Computed properties of In3Ga5Al2P6As4 (C2)

In3Ga5Al2P6As4 was built from In4AlP3Sb2 (I-4m2; itself made from InP by substitution) by replacing Sb by As, then replacing 62.5% of the In by Ga in an ordered pattern.

The geometry is from HSE06 (VASP, 450 eV cutoff) under symmetry constraints. Values from r2SCAN (VASP) follow a separate relaxation.

Computing times, on virtual CPUs of a shared Intel Xeon server
Method | k-points | One run
HSE06 (VASP) | 2×2×2 | 8.7 min on 16 CPUs
r2SCAN (VASP) | 4×3×3 | 4.3 min on 4 CPUs
r2SCAN+D3(BJ) (VASP) | 4×3×3 | 11 min on 2 CPUs
M06-2X (VASP) | 2×2×2 | 5.7 min on 16 CPUs
One run is the wall time to compute the 20-atom cell from scratch, at fixed geometry with those k-points, plus any analysis of its bands, orbitals and charges, which differs between methods. Semilocal runs correct the energies, forces and stresses of HSE06 (VASP) for a coarse k-mesh, and a single run's time leaves them out.

The formation energy's elemental references include orthorhombic P. The HSE06 k-mesh is coarse, which can put its gap about 0.1 eV off.

data_In3Ga5Al2P6As4
_symmetry_space_group_name_H-M 'C2'
_symmetry_Int_Tables_number 5
_cell_length_a 5.668
_cell_length_b 28.463
_cell_length_c 5.668
_cell_angle_alpha 90
_cell_angle_beta 90.08
_cell_angle_gamma 90
loop_
_atom_site_label
_atom_site_fract_x
_atom_site_fract_y
_atom_site_fract_z
Al1 0 0.9996 0
Al2 0 0.4995 0.5
P1 0.2497 0.3535 0.2521
P2 0.2476 0.745 0.2472
P3 0.2394 0.1526 0.2606
Ga1 0 0.1032 0.5
In1 0 0.6022 0
Ga2 0 0.3991 0
Ga3 0 0.9003 0.5
In2 0 0.2986 0.5
In3 0 0.8 0
Ga4 0 0.1989 0
Ga5 0 0.699 0.5
As1 0.2523 0.9497 0.2472
As2 0.2379 0.0489 0.7377

At 0 K, the machine-learned potential PET-OMAD-S finds no imaginary vibration in a supercell of 80 atoms. Its HSE06 energy of mixing from In4AlP3As2 and Ga4AlP3As2 in the I-4m2 structure is +15 meV/atom.

Property | HSE06 | r2SCAN
Band gap (eV) | 1.84 | 1.43
Formation energy (eV/atom) | −0.460 | −0.469
Volume per atom (Å³) | 22.86 | 22.81

In HSE06 the gap is direct in this ordered cell; the valence edge is mainly As p and P p; the conduction edge is mainly Ga s and P s. M06-2X typically makes a semiconductor's gap 2.3 eV too wide. The hybrid M06-2X in the program VASP disagrees on the band gap, giving 4.11 eV. SG4 in the program VASP disagrees on the formation energy, giving −0.270 eV/atom.